Crystal record: AuAg3Sn4 (Pmma)

AuAg3Sn4 was built from AuCu3Sn4 (Pmma; itself made from SnCu by substitution) by replacing Cu by Ag.

Method
The geometry is from r2SCAN (VASP, 500 eV cutoff) under symmetry constraints. Values from PBEsol (VASP) follow a separate relaxation.

Computing times, on virtual CPUs of a shared Intel Xeon server
Method | k-points | One run
r2SCAN (VASP) | 7×8×3 | 6.1 min on 16 CPUs
PBEsol (VASP) | 7×8×3 | 2.3 min on 12 CPUs
r2SCAN+rVV10 (VASP) | 7×8×3 | 11 min on 12 CPUs
One run is the wall time to compute the 16-atom cell from scratch, at fixed geometry with those k-points, plus any analysis of its bands, orbitals and charges, which differs between methods.

The density of states is a broadened average over interpolated bands, and can be 20% or more from the value at the Fermi level itself.

Structure
data_AuAg3Sn4
_symmetry_space_group_name_H-M 'Pmma'
_symmetry_Int_Tables_number 51
_cell_length_a 5.579
_cell_length_b 4.436
_cell_length_c 14.944
_cell_angle_alpha 90
_cell_angle_beta 90
_cell_angle_gamma 90
loop_
_atom_site_label
_atom_site_fract_x
_atom_site_fract_y
_atom_site_fract_z
Ag1 0 0 0
Ag2 0.0001 0.5 0.2506
Sn1 0.75 0 0.1695
Sn2 0.25 0.5 0.0805
Sn3 0.25 0.5 0.5795
Sn4 0.25 0 0.3312
Au1 0 0 0.5

Properties
Property | r2SCAN | PBEsol
Formation energy (eV/atom) | 0.035 | −0.062
Volume per atom (Å³) | 23.12 | 22.48
Density of states within 0.4 eV of E_F (states/eV per atom) | 0.35 | 0.35

It has no band gap in r2SCAN. The machine-learned potential PET-OMat-S has no result, as it relaxes the crystal to another structure.

Stability
In r2SCAN it is unstable against its elements.